Relaxed structures: TiFe

Films of TiFe with (110) faces were cut to different thicknesses. Each has the bulk's composition, and bare surfaces. The in-plane lattice was held at the bulk's, and all atoms relaxed.

The (110) surface of TiFe (Pm-3m), 6.2 Å film, relaxed in PBEsol (doubtful):
6
Lattice="4.1246 0 0 0 2.9165 0 0 0 17.1246" pbc="T T F"
Ti 2.062 0 6.491
Fe 0 1.458 6.637
Ti 0 0 8.562
Fe 2.062 1.458 8.562
Fe 0 1.458 10.488
Ti 2.062 0 10.634

The (110) surface of TiFe (Pm-3m), 10.3 Å film, relaxed in PBEsol (doubtful):
10
Lattice="4.1246 0 0 0 2.9165 0 0 0 21.2492" pbc="T T F"
Ti 2.062 0 6.474
Fe 0 1.458 6.672
Ti 0 0 8.551
Fe 2.062 1.458 8.566
Ti 2.062 0 10.625
Fe 0 1.458 10.625
Ti 0 0 12.699
Fe 2.062 1.458 12.683
Fe 0 1.458 14.578
Ti 2.062 0 14.775
